Relaxed structures: SiO2

Films of SiO2 with (0001) faces were cut to different thicknesses. Each has the bulk's composition, and bare surfaces. The in-plane lattice was held at the bulk's, and all atoms relaxed.

The (0001) surface of SiO2 (P3121), 5.5 Å film, relaxed in PBE (Quantum ESPRESSO):
9
Lattice="5.0158 0 0 -2.5079 4.3438 0 0 0 18.083" pbc="T T F"
O -0.424 1.723 6.713
Si 0.842 1.843 7.552
O 1.879 0.675 7.919
O 1.295 3.19 8.37
Si 2.848 0 9.041
O 3.803 1.154 9.713
O -0.629 3.669 10.164
Si 3.35 2.501 10.531
O 2.084 2.621 11.37

The (0001) surface of SiO2 (P3121), 9.2 Å film, relaxed in PBE (Quantum ESPRESSO):
15
Lattice="5.0158 0 0 -2.5079 4.3438 0 0 0 21.7578" pbc="T T F"
O -0.65 1.64 6.678
Si 0.59 1.809 7.546
O 1.624 0.662 7.983
O 1.02 3.159 8.356
Si 0.128 4.336 9.053
O 3.642 1.093 9.723
O -0.766 3.649 10.244
Si -1.301 2.253 10.879
O 2.238 2.488 11.514
O -0.26 1.737 12.034
Si 1.197 2.057 12.705
O 1.77 0.696 13.402
O 1.123 3.268 13.775
Si 3.154 0.394 14.212
O 3.921 1.383 15.08
